Relaxed structures: Cd6Te5Se

Biaxial strain was applied to Cd6Te5Se in the (010) plane. Positive strain is tensile. Indices refer to the conventional cell of the ordered crystal (Cm). On the hexagonal axes of the simpler crystal in which Te and Se aren't told apart, (010) is of the type {11-20}. The atoms and the rest of the lattice relaxed, so that the only stress is the imposed one.

Cd6Te5Se (Cm), +0.75% biaxial strain in the (010) plane, relaxed in HSE06:
{"group": "Cm", "cell": {"a": 22.846, "b": 4.56, "c": 8.004, "beta": 96.66}, "sites": [["Cd", "2a", 0.0024, 0, 0.0144], ["Cd", "2a", 0.0036, 0.5, 0.4901], ["Cd", "2a", 0.1595, 0, 0.3861], ["Cd", "2a", 0.1669, 0.5, 0.8876], ["Cd", "2a", 0.3311, 0.5, 0.2797], ["Cd", "2a", 0.3347, 0, 0.7768], ["Se", "2a", 0.041, 0, 0.3476], ["Te", "2a", 0.042, 0.5, 0.8456], ["Te", "2a", 0.2055, 0.5, 0.2363], ["Te", "2a", 0.2088, 0, 0.7297], ["Te", "2a", 0.3764, 0.5, 0.9643], ["Te", "2a", 0.3776, 0, 0.4582]]}

Cd6Te5Se (Cm), +0.75% biaxial strain in the (010) plane, relaxed in PBEsol:
{"group": "Cm", "cell": {"a": 22.587, "b": 4.512, "c": 7.909, "beta": 96.63}, "sites": [["Cd", "2a", 0.1652, 0.5, 0.2237], ["Cd", "2a", 0.1692, 0, 0.7205], ["Cd", "2a", 0.3331, 0, 0.1122], ["Cd", "2a", 0.3407, 0.5, 0.6133], ["Cd", "2a", 0.4963, 0, 0.5099], ["Cd", "2a", 0.4975, 0.5, 0.9853], ["Se", "2a", 0.4591, 0.5, 0.6522], ["Te", "2a", 0.1223, 0.5, 0.5424], ["Te", "2a", 0.1236, 0, 0.0358], ["Te", "2a", 0.291, 0.5, 0.2702], ["Te", "2a", 0.2946, 0, 0.7634], ["Te", "2a", 0.458, 0, 0.1546]]}

Cd6Te5Se (Cm), +0.75% biaxial strain in the (010) plane, relaxed in r2SCAN:
{"group": "Cm", "cell": {"a": 22.823, "b": 4.557, "c": 7.992, "beta": 96.63}, "sites": [["Cd", "2a", 0.0024, 0, 0.0148], ["Cd", "2a", 0.0037, 0.5, 0.4899], ["Cd", "2a", 0.1592, 0, 0.3866], ["Cd", "2a", 0.1669, 0.5, 0.8877], ["Cd", "2a", 0.3309, 0.5, 0.2797], ["Cd", "2a", 0.3348, 0, 0.7764], ["Se", "2a", 0.0409, 0, 0.3477], ["Te", "2a", 0.042, 0.5, 0.8454], ["Te", "2a", 0.2054, 0.5, 0.2365], ["Te", "2a", 0.2089, 0, 0.7297], ["Te", "2a", 0.3764, 0.5, 0.9643], ["Te", "2a", 0.3778, 0, 0.4578]]}

Cd6Te5Se (Cm), +1.5% biaxial strain in the (010) plane, relaxed in HSE06:
{"group": "Cm", "cell": {"a": 23.017, "b": 4.53, "c": 8.064, "beta": 96.66}, "sites": [["Cd", "2a", 0.0022, 0, 0.0152], ["Cd", "2a", 0.0034, 0.5, 0.4909], ["Cd", "2a", 0.1594, 0, 0.3856], ["Cd", "2a", 0.1666, 0.5, 0.8871], ["Cd", "2a", 0.331, 0.5, 0.2799], ["Cd", "2a", 0.3344, 0, 0.7771], ["Se", "2a", 0.0413, 0, 0.3469], ["Te", "2a", 0.0422, 0.5, 0.845], ["Te", "2a", 0.2058, 0.5, 0.234], ["Te", "2a", 0.2089, 0, 0.7276], ["Te", "2a", 0.3766, 0.5, 0.9665], ["Te", "2a", 0.3778, 0, 0.4606]]}

Cd6Te5Se (Cm), +1.5% biaxial strain in the (010) plane, relaxed in PBEsol:
{"group": "Cm", "cell": {"a": 22.755, "b": 4.48, "c": 7.968, "beta": 96.63}, "sites": [["Cd", "2a", 0.1655, 0.5, 0.2233], ["Cd", "2a", 0.1693, 0, 0.7201], ["Cd", "2a", 0.3333, 0, 0.1128], ["Cd", "2a", 0.3408, 0.5, 0.614], ["Cd", "2a", 0.4965, 0, 0.509], ["Cd", "2a", 0.4978, 0.5, 0.9846], ["Se", "2a", 0.4588, 0.5, 0.653], ["Te", "2a", 0.1221, 0.5, 0.5397], ["Te", "2a", 0.1234, 0, 0.0333], ["Te", "2a", 0.2909, 0.5, 0.2726], ["Te", "2a", 0.2943, 0, 0.7659], ["Te", "2a", 0.4577, 0, 0.1552]]}

Cd6Te5Se (Cm), +1.5% biaxial strain in the (010) plane, relaxed in r2SCAN:
{"group": "Cm", "cell": {"a": 22.993, "b": 4.525, "c": 8.051, "beta": 96.63}, "sites": [["Cd", "2a", 0.0022, 0, 0.0156], ["Cd", "2a", 0.0035, 0.5, 0.4908], ["Cd", "2a", 0.1591, 0, 0.3858], ["Cd", "2a", 0.1666, 0.5, 0.8871], ["Cd", "2a", 0.3307, 0.5, 0.28], ["Cd", "2a", 0.3345, 0, 0.7769], ["Se", "2a", 0.0412, 0, 0.347], ["Te", "2a", 0.0422, 0.5, 0.8448], ["Te", "2a", 0.2057, 0.5, 0.234], ["Te", "2a", 0.2091, 0, 0.7273], ["Te", "2a", 0.3766, 0.5, 0.9667], ["Te", "2a", 0.378, 0, 0.4605]]}

Cd6Te5Se (Cm), +2.25% biaxial strain in the (010) plane, relaxed in HSE06:
{"group": "Cm", "cell": {"a": 23.187, "b": 4.501, "c": 8.123, "beta": 96.66}, "sites": [["Cd", "2a", 0.002, 0, 0.0159], ["Cd", "2a", 0.0032, 0.5, 0.4917], ["Cd", "2a", 0.1593, 0, 0.3852], ["Cd", "2a", 0.1664, 0.5, 0.8868], ["Cd", "2a", 0.3309, 0.5, 0.28], ["Cd", "2a", 0.3341, 0, 0.7773], ["Se", "2a", 0.0415, 0, 0.3463], ["Te", "2a", 0.0424, 0.5, 0.8446], ["Te", "2a", 0.2061, 0.5, 0.232], ["Te", "2a", 0.209, 0, 0.7257], ["Te", "2a", 0.3767, 0.5, 0.9684], ["Te", "2a", 0.3779, 0, 0.4627]]}

Cd6Te5Se (Cm), +2.25% biaxial strain in the (010) plane, relaxed in PBEsol:
{"group": "Cm", "cell": {"a": 22.923, "b": 4.45, "c": 8.027, "beta": 96.63}, "sites": [["Cd", "2a", 0.1658, 0.5, 0.2231], ["Cd", "2a", 0.1694, 0, 0.72], ["Cd", "2a", 0.3336, 0, 0.1132], ["Cd", "2a", 0.3409, 0.5, 0.6146], ["Cd", "2a", 0.4968, 0, 0.5081], ["Cd", "2a", 0.4981, 0.5, 0.9838], ["Se", "2a", 0.4585, 0.5, 0.6537], ["Te", "2a", 0.1219, 0.5, 0.5374], ["Te", "2a", 0.1232, 0, 0.0313], ["Te", "2a", 0.2908, 0.5, 0.2746], ["Te", "2a", 0.294, 0, 0.7681], ["Te", "2a", 0.4575, 0, 0.1557]]}

Cd6Te5Se (Cm), +2.25% biaxial strain in the (010) plane, relaxed in r2SCAN:
{"group": "Cm", "cell": {"a": 23.163, "b": 4.495, "c": 8.111, "beta": 96.63}, "sites": [["Cd", "2a", 0.1658, 0.5, 0.2229], ["Cd", "2a", 0.1694, 0, 0.7199], ["Cd", "2a", 0.3336, 0, 0.1133], ["Cd", "2a", 0.3409, 0.5, 0.6147], ["Cd", "2a", 0.4967, 0, 0.5084], ["Cd", "2a", 0.498, 0.5, 0.9837], ["Se", "2a", 0.4585, 0.5, 0.6537], ["Te", "2a", 0.1219, 0.5, 0.5373], ["Te", "2a", 0.1232, 0, 0.0312], ["Te", "2a", 0.2908, 0.5, 0.2747], ["Te", "2a", 0.294, 0, 0.7682], ["Te", "2a", 0.4576, 0, 0.1556]]}

Cd6Te5Se (Cm), +2.25% biaxial strain in the (010) plane, other dimensions held, relaxed in HSE06:
{"group": "Cm", "cell": {"a": 23.187, "b": 4.592, "c": 8.123, "beta": 96.66}, "sites": [["Cd", "2a", 0.0023, 0, 0.0146], ["Cd", "2a", 0.0034, 0.5, 0.4905], ["Cd", "2a", 0.1597, 0, 0.3857], ["Cd", "2a", 0.1667, 0.5, 0.8876], ["Cd", "2a", 0.3313, 0.5, 0.2796], ["Cd", "2a", 0.3344, 0, 0.7772], ["Se", "2a", 0.0413, 0, 0.3471], ["Te", "2a", 0.0421, 0.5, 0.8456], ["Te", "2a", 0.2058, 0.5, 0.2351], ["Te", "2a", 0.2086, 0, 0.729], ["Te", "2a", 0.3764, 0.5, 0.965], ["Te", "2a", 0.3775, 0, 0.4596]]}

Cd6Te5Se (Cm), +2.25% biaxial strain in the (010) plane, other dimensions held, relaxed in PBEsol:
{"group": "Cm", "cell": {"a": 22.923, "b": 4.546, "c": 8.027, "beta": 96.63}, "sites": [["Cd", "2a", 0.0023, 0, 0.0148], ["Cd", "2a", 0.0035, 0.5, 0.4906], ["Cd", "2a", 0.1595, 0, 0.3861], ["Cd", "2a", 0.1668, 0.5, 0.8877], ["Cd", "2a", 0.3311, 0.5, 0.2795], ["Cd", "2a", 0.3345, 0, 0.7768], ["Se", "2a", 0.0412, 0, 0.3472], ["Te", "2a", 0.0422, 0.5, 0.8455], ["Te", "2a", 0.2057, 0.5, 0.2353], ["Te", "2a", 0.2088, 0, 0.729], ["Te", "2a", 0.3764, 0.5, 0.965], ["Te", "2a", 0.3776, 0, 0.4591]]}

Cd6Te5Se (Cm), +2.25% biaxial strain in the (010) plane, other dimensions held, relaxed in r2SCAN:
{"group": "Cm", "cell": {"a": 23.163, "b": 4.591, "c": 8.111, "beta": 96.63}, "sites": [["Cd", "2a", 0.0023, 0, 0.015], ["Cd", "2a", 0.0035, 0.5, 0.4903], ["Cd", "2a", 0.1594, 0, 0.386], ["Cd", "2a", 0.1667, 0.5, 0.8877], ["Cd", "2a", 0.3311, 0.5, 0.2795], ["Cd", "2a", 0.3344, 0, 0.7769], ["Se", "2a", 0.0412, 0, 0.3472], ["Te", "2a", 0.0422, 0.5, 0.8455], ["Te", "2a", 0.2057, 0.5, 0.2353], ["Te", "2a", 0.2087, 0, 0.7289], ["Te", "2a", 0.3765, 0.5, 0.965], ["Te", "2a", 0.3777, 0, 0.4592]]}
